Cd4Zn4S6TeSe (Fmm2)

Cd4Zn4S6TeSe was built from Cd2Zn2S3Se (Pmm2; itself made from CdZnS2 by substitution) by replacing 50% of the Se by Te in an ordered pattern.

How was it computed?
VASP relaxed the cell in PBE, with PBE PAW potentials (S, Zn, Se, Cd, Te), a 450 eV cutoff, Gaussian smearing of 0.02 eV. That geometry also served for the hybrid HSE06@PBE (GPAW). A copy was also relaxed with the machine-learned potential PET-OMat-S.

Computing times, on virtual CPUs of a shared server
Method | k-points | One run
PBE (VASP) | 4×4×4 | not given
HSE06@PBE (GPAW) | 3×3×3 | 19 min on 8 CPUs
PET-OMat-S | n/a | under 1 s on 1 CPU
One run is the wall time to compute the 16-atom cell from scratch, at fixed geometry with those k-points, plus any analysis of its bands, orbitals and charges, which differs between methods.

Spin-orbit coupling is left out of the properties listed below, though the crystal holds Te. The formation energy's elemental references include the S8 molecule.

Where are the atoms?
Orthorhombic, Fmm2 (No. 42), with a = 8.146 Å, b = 8.224 Å, c = 23.425 Å
S 4a (0, 0, 0.3179), 4a (0, 0, 0.8202), 8b (1/4, 1/4, 0.4258), 8b (1/4, 1/4, 0.1874)
Zn 8c (0, 0.247, 0.3719), 8c (0, 0.240, 0.1329)
Te 4a (0, 0, 0.5682)
Se 4a (0, 0, 0.0692)
Cd 8d (0.254, 0, 0.2529), 8d (0.260, 0, 0.4913)

What is known of its stability?
At 0 K, PET-OMat-S finds no imaginary vibration in a supercell of 64 atoms.

What does the calculation predict?
Property | PBE | HSE06@PBE | PET-OMat-S
Band gap (eV) | 0.81 | 1.61 | n/a
Formation energy (eV/atom) | −0.644 | n/a | −0.657
Volume per atom (Å³) | 24.52 | n/a | 24.58
Bulk modulus (GPa) | n/a | n/a | 55

In PBE the gap is direct in this ordered cell; the valence edge is mainly Te p, Se p and S p; the conduction edge is mainly S s, Zn s and Cd s.